Relaxed structures: ScAlN2

In ScAlN2, every Al atom was replaced by B, Ga or In. Each began in the structure of ScAlN2, and the atoms and the lattice relaxed within its symmetry.

ScGaN2 (P4/mmm), held on the lattice of ScAlN2, relaxed in PBEsol (VASP):
{"group": "P4/mmm", "cell": {"a": 3.037, "c": 4.315}, "sites": [["Ga", "1d", 0.5, 0.5, 0.5], ["N", "1b", 0, 0, 0.5], ["N", "1c", 0.5, 0.5, 0], ["Sc", "1a", 0, 0, 0]]}
